Relaxed structures: BaZnAsF

One point defect at a time was put into BaZnAsF: Zn vacancy; As vacancy; Ba interstitial. The perfect cell has 32 atoms. Its lattice was held, and the atoms relaxed.

A neutral Zn vacancy in BaZnAsF (P4/nmm), 32-atom cell, spin-polarized, relaxed in PBEsol:
{"group": "I-4m2", "cell": {"a": 8.387, "c": 18.806}, "sites": [["As", "8i", 0, 0.2491, 0.326], ["As", "8i", 0, 0.2499, 0.8276], ["Ba", "8i", 0, 0.2497, 0.083], ["Ba", "8i", 0, 0.2502, 0.582], ["F", "2a", 0, 0, 0], ["F", "2b", 0, 0, 0.5], ["F", "4f", 0, 0.5, 0.0013], ["F", "8g", 0.2497, 0.2497, 0], ["Zn", "2d", 0, 0.5, 0.75], ["Zn", "4e", 0, 0, 0.2519], ["Zn", "8h", 0.2429, 0.2571, 0.25]]}

A neutral As vacancy in BaZnAsF (P4/nmm), 32-atom cell, relaxed in PBEsol:
{"group": "I4mm", "cell": {"a": 8.387, "c": 18.806}, "sites": [["As", "2a", 0, 0, 0.9229], ["As", "4b", 0, 0.5, 0.4218], ["As", "8c", 0.2478, 0.2478, 0.5766], ["Ba", "2a", 0, 0, 0.168], ["Ba", "2a", 0, 0, 0.6672], ["Ba", "4b", 0, 0.5, 0.1682], ["Ba", "8c", 0.2465, 0.2465, 0.8343], ["F", "8d", 0, 0.2464, 0.253], ["F", "8d", 0, 0.2495, 0.7503], ["Zn", "8d", 0, 0.2348, 0.4956], ["Zn", "8d", 0, 0.2525, 0.0004]]}
